Relaxed structures: AlN

A uniaxial stress strained AlN along [0001]. Positive strain is tensile. The atoms and the rest of the lattice relaxed, so that the only stress is the imposed one.

AlN (R3m), relaxed in rSCAN (VASP):
{"group": "R3m", "cell": {"a": 3.09, "c": 37.603}, "sites": [["Al", "3a", 0, 0, 0], ["Al", "3a", 0, 0, 0.1333], ["Al", "3a", 0, 0, 0.2665], ["Al", "3a", 0, 0, 0.5329], ["Al", "3a", 0, 0, 0.733], ["N", "3a", 0, 0, 0.0828], ["N", "3a", 0, 0, 0.2161], ["N", "3a", 0, 0, 0.4828], ["N", "3a", 0, 0, 0.6829], ["N", "3a", 0, 0, 0.9496]]}

AlN (R3m), relaxed in PBEsol+D3(BJ) (SIESTA):
{"group": "R3m", "cell": {"a": 3.088, "c": 37.577}, "sites": [["Al", "3a", 0, 0, 0], ["Al", "3a", 0, 0, 0.1333], ["Al", "3a", 0, 0, 0.2665], ["Al", "3a", 0, 0, 0.5329], ["Al", "3a", 0, 0, 0.733], ["N", "3a", 0, 0, 0.0828], ["N", "3a", 0, 0, 0.2161], ["N", "3a", 0, 0, 0.4828], ["N", "3a", 0, 0, 0.6829], ["N", "3a", 0, 0, 0.9496]]}

AlN (R3m), -1.6% uniaxial strain along [0001], relaxed in r2SCAN (VASP):
{"group": "R3m", "cell": {"a": 3.102, "c": 37.049}, "sites": [["Al", "3a", 0, 0, 0.0003], ["Al", "3a", 0, 0, 0.1335], ["Al", "3a", 0, 0, 0.2667], ["Al", "3a", 0, 0, 0.5331], ["Al", "3a", 0, 0, 0.7332], ["N", "3a", 0, 0, 0.0827], ["N", "3a", 0, 0, 0.2158], ["N", "3a", 0, 0, 0.4826], ["N", "3a", 0, 0, 0.6827], ["N", "3a", 0, 0, 0.9494]]}

AlN (R3m), -1.6% uniaxial strain along [0001], relaxed in PBEsol (VASP):
{"group": "R3m", "cell": {"a": 3.111, "c": 37.13}, "sites": [["Al", "3a", 0, 0, 0.0003], ["Al", "3a", 0, 0, 0.1335], ["Al", "3a", 0, 0, 0.2667], ["Al", "3a", 0, 0, 0.5331], ["Al", "3a", 0, 0, 0.7332], ["N", "3a", 0, 0, 0.0826], ["N", "3a", 0, 0, 0.2158], ["N", "3a", 0, 0, 0.4825], ["N", "3a", 0, 0, 0.6827], ["N", "3a", 0, 0, 0.9494]]}

AlN (R3m), -1.6% uniaxial strain along [0001], relaxed in rSCAN (VASP):
{"group": "R3m", "cell": {"a": 3.098, "c": 37.002}, "sites": [["Al", "3a", 0, 0, 0.0003], ["Al", "3a", 0, 0, 0.1335], ["Al", "3a", 0, 0, 0.2667], ["Al", "3a", 0, 0, 0.5331], ["Al", "3a", 0, 0, 0.7332], ["N", "3a", 0, 0, 0.0826], ["N", "3a", 0, 0, 0.2158], ["N", "3a", 0, 0, 0.4826], ["N", "3a", 0, 0, 0.6827], ["N", "3a", 0, 0, 0.9494]]}

AlN (R3m), -1.6% uniaxial strain along [0001], relaxed in PBEsol+D3(BJ) (SIESTA):
{"group": "R3m", "cell": {"a": 3.097, "c": 36.976}, "sites": [["Al", "3a", 0, 0, 0.2668], ["Al", "3a", 0, 0, 0.4669], ["Al", "3a", 0, 0, 0.7333], ["Al", "3a", 0, 0, 0.8665], ["Al", "3a", 0, 0, 0.9997], ["N", "3a", 0, 0, 0.0506], ["N", "3a", 0, 0, 0.3173], ["N", "3a", 0, 0, 0.5175], ["N", "3a", 0, 0, 0.7842], ["N", "3a", 0, 0, 0.9174]]}

AlN (R3m), -0.8% uniaxial strain along [0001], relaxed in r2SCAN (VASP):
{"group": "R3m", "cell": {"a": 3.098, "c": 37.35}, "sites": [["Al", "3a", 0, 0, 0.2669], ["Al", "3a", 0, 0, 0.467], ["Al", "3a", 0, 0, 0.7334], ["Al", "3a", 0, 0, 0.8667], ["Al", "3a", 0, 0, 0.9998], ["N", "3a", 0, 0, 0.0505], ["N", "3a", 0, 0, 0.3172], ["N", "3a", 0, 0, 0.5173], ["N", "3a", 0, 0, 0.784], ["N", "3a", 0, 0, 0.9173]]}

AlN (R3m), -0.8% uniaxial strain along [0001], relaxed in PBEsol (VASP):
{"group": "R3m", "cell": {"a": 3.106, "c": 37.432}, "sites": [["Al", "3a", 0, 0, 0.0002], ["Al", "3a", 0, 0, 0.1334], ["Al", "3a", 0, 0, 0.2666], ["Al", "3a", 0, 0, 0.533], ["Al", "3a", 0, 0, 0.7331], ["N", "3a", 0, 0, 0.0827], ["N", "3a", 0, 0, 0.2159], ["N", "3a", 0, 0, 0.4827], ["N", "3a", 0, 0, 0.6828], ["N", "3a", 0, 0, 0.9495]]}

AlN (R3m), -0.8% uniaxial strain along [0001], relaxed in rSCAN (VASP):
{"group": "R3m", "cell": {"a": 3.094, "c": 37.303}, "sites": [["Al", "3a", 0, 0, 0.0002], ["Al", "3a", 0, 0, 0.1334], ["Al", "3a", 0, 0, 0.2666], ["Al", "3a", 0, 0, 0.533], ["Al", "3a", 0, 0, 0.7331], ["N", "3a", 0, 0, 0.0827], ["N", "3a", 0, 0, 0.2159], ["N", "3a", 0, 0, 0.4827], ["N", "3a", 0, 0, 0.6828], ["N", "3a", 0, 0, 0.9495]]}

AlN (R3m), -0.8% uniaxial strain along [0001], relaxed in PBEsol+D3(BJ) (SIESTA):
{"group": "R3m", "cell": {"a": 3.093, "c": 37.277}, "sites": [["Al", "3a", 0, 0, 0.0001], ["Al", "3a", 0, 0, 0.1334], ["Al", "3a", 0, 0, 0.2666], ["Al", "3a", 0, 0, 0.533], ["Al", "3a", 0, 0, 0.7331], ["N", "3a", 0, 0, 0.0827], ["N", "3a", 0, 0, 0.2159], ["N", "3a", 0, 0, 0.4827], ["N", "3a", 0, 0, 0.6828], ["N", "3a", 0, 0, 0.9495]]}

AlN (R3m), +0.8% uniaxial strain along [0001], relaxed in r2SCAN (VASP):
{"group": "R3m", "cell": {"a": 3.09, "c": 37.953}, "sites": [["Al", "3a", 0, 0, 0.1332], ["Al", "3a", 0, 0, 0.2664], ["Al", "3a", 0, 0, 0.5328], ["Al", "3a", 0, 0, 0.733], ["Al", "3a", 0, 0, 0.9999], ["N", "3a", 0, 0, 0.0829], ["N", "3a", 0, 0, 0.2161], ["N", "3a", 0, 0, 0.4829], ["N", "3a", 0, 0, 0.683], ["N", "3a", 0, 0, 0.9497]]}

AlN (R3m), +0.8% uniaxial strain along [0001], relaxed in PBEsol (VASP):
{"group": "R3m", "cell": {"a": 3.097, "c": 38.036}, "sites": [["Al", "3a", 0, 0, 0.1332], ["Al", "3a", 0, 0, 0.2664], ["Al", "3a", 0, 0, 0.5328], ["Al", "3a", 0, 0, 0.7329], ["Al", "3a", 0, 0, 0.9999], ["N", "3a", 0, 0, 0.0829], ["N", "3a", 0, 0, 0.2162], ["N", "3a", 0, 0, 0.4829], ["N", "3a", 0, 0, 0.683], ["N", "3a", 0, 0, 0.9497]]}

AlN (R3m), +0.8% uniaxial strain along [0001], relaxed in rSCAN (VASP):
{"group": "R3m", "cell": {"a": 3.086, "c": 37.904}, "sites": [["Al", "3a", 0, 0, 0.1332], ["Al", "3a", 0, 0, 0.2664], ["Al", "3a", 0, 0, 0.5328], ["Al", "3a", 0, 0, 0.7329], ["Al", "3a", 0, 0, 0.9999], ["N", "3a", 0, 0, 0.0829], ["N", "3a", 0, 0, 0.2162], ["N", "3a", 0, 0, 0.4829], ["N", "3a", 0, 0, 0.683], ["N", "3a", 0, 0, 0.9497]]}

AlN (R3m), +0.8% uniaxial strain along [0001], relaxed in PBEsol+D3(BJ) (SIESTA):
{"group": "R3m", "cell": {"a": 3.084, "c": 37.878}, "sites": [["Al", "3a", 0, 0, 0.1331], ["Al", "3a", 0, 0, 0.2664], ["Al", "3a", 0, 0, 0.5329], ["Al", "3a", 0, 0, 0.7329], ["Al", "3a", 0, 0, 0.9999], ["N", "3a", 0, 0, 0.0829], ["N", "3a", 0, 0, 0.2162], ["N", "3a", 0, 0, 0.4829], ["N", "3a", 0, 0, 0.683], ["N", "3a", 0, 0, 0.9497]]}

AlN (R3m), +1.6% uniaxial strain along [0001], relaxed in r2SCAN (VASP):
{"group": "R3m", "cell": {"a": 3.086, "c": 38.254}, "sites": [["Al", "3a", 0, 0, 0.0002], ["Al", "3a", 0, 0, 0.2671], ["Al", "3a", 0, 0, 0.4672], ["Al", "3a", 0, 0, 0.7337], ["Al", "3a", 0, 0, 0.8669], ["N", "3a", 0, 0, 0.0502], ["N", "3a", 0, 0, 0.3169], ["N", "3a", 0, 0, 0.517], ["N", "3a", 0, 0, 0.7838], ["N", "3a", 0, 0, 0.917]]}

AlN (R3m), +1.6% uniaxial strain along [0001], relaxed in PBEsol (VASP):
{"group": "R3m", "cell": {"a": 3.093, "c": 38.338}, "sites": [["Al", "3a", 0, 0, 0.0002], ["Al", "3a", 0, 0, 0.2671], ["Al", "3a", 0, 0, 0.4672], ["Al", "3a", 0, 0, 0.7337], ["Al", "3a", 0, 0, 0.8669], ["N", "3a", 0, 0, 0.0502], ["N", "3a", 0, 0, 0.3169], ["N", "3a", 0, 0, 0.517], ["N", "3a", 0, 0, 0.7837], ["N", "3a", 0, 0, 0.917]]}

AlN (R3m), +1.6% uniaxial strain along [0001], relaxed in rSCAN (VASP):
{"group": "R3m", "cell": {"a": 3.083, "c": 38.205}, "sites": [["Al", "3a", 0, 0, 0.1331], ["Al", "3a", 0, 0, 0.2663], ["Al", "3a", 0, 0, 0.5328], ["Al", "3a", 0, 0, 0.7329], ["Al", "3a", 0, 0, 0.9998], ["N", "3a", 0, 0, 0.083], ["N", "3a", 0, 0, 0.2162], ["N", "3a", 0, 0, 0.483], ["N", "3a", 0, 0, 0.6831], ["N", "3a", 0, 0, 0.9498]]}

AlN (R3m), +1.6% uniaxial strain along [0001], relaxed in PBEsol+D3(BJ) (SIESTA):
{"group": "R3m", "cell": {"a": 3.081, "c": 38.179}, "sites": [["Al", "3a", 0, 0, 0.133], ["Al", "3a", 0, 0, 0.2663], ["Al", "3a", 0, 0, 0.5328], ["Al", "3a", 0, 0, 0.7329], ["Al", "3a", 0, 0, 0.9998], ["N", "3a", 0, 0, 0.083], ["N", "3a", 0, 0, 0.2163], ["N", "3a", 0, 0, 0.483], ["N", "3a", 0, 0, 0.6831], ["N", "3a", 0, 0, 0.9498]]}

AlN (R3m), +1.6% uniaxial strain along [0001], other dimensions held, relaxed in r2SCAN (VASP):
{"group": "R3m", "cell": {"a": 3.094, "c": 38.254}, "sites": [["Al", "3a", 0, 0, 0.1331], ["Al", "3a", 0, 0, 0.2663], ["Al", "3a", 0, 0, 0.5328], ["Al", "3a", 0, 0, 0.7329], ["Al", "3a", 0, 0, 0.9999], ["N", "3a", 0, 0, 0.083], ["N", "3a", 0, 0, 0.2162], ["N", "3a", 0, 0, 0.4829], ["N", "3a", 0, 0, 0.683], ["N", "3a", 0, 0, 0.9497]]}

AlN (R3m), +1.6% uniaxial strain along [0001], other dimensions held, relaxed in PBEsol (VASP):
{"group": "R3m", "cell": {"a": 3.101, "c": 38.338}, "sites": [["Al", "3a", 0, 0, 0.0001], ["Al", "3a", 0, 0, 0.2671], ["Al", "3a", 0, 0, 0.4672], ["Al", "3a", 0, 0, 0.7337], ["Al", "3a", 0, 0, 0.8669], ["N", "3a", 0, 0, 0.0503], ["N", "3a", 0, 0, 0.317], ["N", "3a", 0, 0, 0.5171], ["N", "3a", 0, 0, 0.7838], ["N", "3a", 0, 0, 0.917]]}

AlN (R3m), +1.6% uniaxial strain along [0001], other dimensions held, relaxed in rSCAN (VASP):
{"group": "R3m", "cell": {"a": 3.09, "c": 38.205}, "sites": [["Al", "3a", 0, 0, 0.0001], ["Al", "3a", 0, 0, 0.2671], ["Al", "3a", 0, 0, 0.4672], ["Al", "3a", 0, 0, 0.7337], ["Al", "3a", 0, 0, 0.8669], ["N", "3a", 0, 0, 0.0503], ["N", "3a", 0, 0, 0.317], ["N", "3a", 0, 0, 0.5171], ["N", "3a", 0, 0, 0.7838], ["N", "3a", 0, 0, 0.917]]}

AlN (R3m), +1.6% uniaxial strain along [0001], other dimensions held, relaxed in PBEsol+D3(BJ) (SIESTA):
{"group": "R3m", "cell": {"a": 3.088, "c": 38.179}, "sites": [["Al", "3a", 0, 0, 0.1331], ["Al", "3a", 0, 0, 0.2663], ["Al", "3a", 0, 0, 0.5328], ["Al", "3a", 0, 0, 0.7329], ["Al", "3a", 0, 0, 0.9998], ["N", "3a", 0, 0, 0.083], ["N", "3a", 0, 0, 0.2163], ["N", "3a", 0, 0, 0.483], ["N", "3a", 0, 0, 0.683], ["N", "3a", 0, 0, 0.9498]]}
